Computed properties of SrY2P (R-3m)

This crystal was built from CaY2P (R-3m) by replacing Ca by Sr.

How was it computed?
Our DFT code relaxed the cell in r2SCAN, with our DFT code's soft PAW datasets, plane waves to 500 eV, Gaussian smearing of 0.1 eV. A copy was also relaxed with PBEsol (our DFT code).

Computing times, on virtual CPUs of a shared AMD EPYC server
Method | k-points | One run
r2SCAN (our DFT code) | 11×11×11 | 57 s on 1 CPU
PBEsol (our DFT code) | 11×11×11 | 39 s on 1 CPU
TPSS (VASP) | 11×11×11 | not given
HSE06 (our DFT code) | 9×9×9 | 44 s on 8 CPUs
HISS+SOC (our DFT code) | 9×9×9 | 2.7 min on 16 CPUs
One run is the wall time to compute the 4-atom cell from scratch, at fixed geometry with those k-points, plus any analysis of its bands, orbitals and charges, which differs between methods.

The formation energy's elemental references include orthorhombic P. The plasma energy is the unscreened one, from the bands' slopes on the Fermi surface, which was sampled on a fine grid of its own, and not on the k-mesh. It is not the plasmon's energy, which is shifted by transitions between bands. Among metals that have been measured, Drude fits to optical data mostly come within 10% of such values for simple and noble metals. They are up to about 40% lower for transition metals and their compounds, and lower still for strongly correlated ones. The mean over directions is a root mean square, and can be far from the value in any one direction: here the values in the basal plane and along c differ by a factor of up to 2.0. The resistivity is only the part that phonons cause in a perfect, ordered crystal, by the Boltzmann equation with harmonic phonons and no thermal expansion. In tests, half of 74 compounds measured 1.1 to 2 times r2SCAN's value, or 1.2 to 2.1 times PBEsol's, in part from their defects. A quarter measured more, carbides often several times as much, and a few about a third less than was computed. The mean over directions is the inverse of the mean conductivity, and is near a polycrystal's value.

Where are the atoms?
The crystal is trigonal (R-3m). Its primitive cell in JSON:
{"lattice_angstrom": [[1.9906, 3.4479, 0.0], [-1.9906, 3.4479, 0.0], [0.0, -2.2986, 9.927]], "species": ["P", "Sr", "Y", "Y"], "fractional": [[0.5, 0.5, 0.5], [0.0, 0.0, 0.0], [0.2176, 0.2176, 0.6529], [0.7824, 0.7824, 0.3471]]}

What does the calculation predict?
Formation energy (eV/atom): r2SCAN gives −0.830, PBEsol gives −0.746
Volume per atom (Å³): r2SCAN gives 34.07, PBEsol gives 32.23
Resistivity from phonons at 300 K (mean over directions), in μΩ cm: r2SCAN gives 75.7, PBEsol gives 60.2
Drude plasma energy (mean over directions), in eV: r2SCAN gives 2.44, PBEsol gives 2.51

It has no band gap in r2SCAN, and the states at the Fermi level are mainly Y d. It has none in HSE06 or HISS+SOC either.

What is known of its stability?
At 0 K, r2SCAN finds no imaginary vibration in a supercell of 256 atoms, though the machine-learned potential MACE-MPA-0 finds almost no stiffness against one strain.